Relaxed structures: PbZnS2

In PbZnS2, every Zn atom was replaced by Be or Cd. Each began in the structure of PbZnS2, and the atoms and the lattice relaxed within its symmetry.

PbCdS2 (P3m1), relaxed in rev-vdW-DF2 (Quantum ESPRESSO) (doubtful):
{"group": "P3m1", "cell": {"a": 4.021, "c": 14.545}, "sites": [["Cd", "1a", 0, 0, 0.3222], ["Cd", "1b", "1/3", "2/3", 0.8419], ["Pb", "1a", 0, 0, 0.5642], ["Pb", "1b", "1/3", "2/3", 0.0827], ["S", "1b", "1/3", "2/3", 0.4037], ["S", "1b", "1/3", "2/3", 0.6701], ["S", "1c", "2/3", "1/3", 0.1941], ["S", "1c", "2/3", "1/3", 0.9211]]}

PbCdS2 (P3m1), held on the lattice of PbZnS2, relaxed in rev-vdW-DF2 (Quantum ESPRESSO):
{"group": "P3m1", "cell": {"a": 3.856, "c": 14.457}, "sites": [["Cd", "1a", 0, 0, 0.3177], ["Cd", "1b", "1/3", "2/3", 0.8391], ["Pb", "1a", 0, 0, 0.5594], ["Pb", "1b", "1/3", "2/3", 0.0792], ["S", "1b", "1/3", "2/3", 0.4084], ["S", "1b", "1/3", "2/3", 0.6714], ["S", "1c", "2/3", "1/3", 0.1974], ["S", "1c", "2/3", "1/3", 0.9273]]}
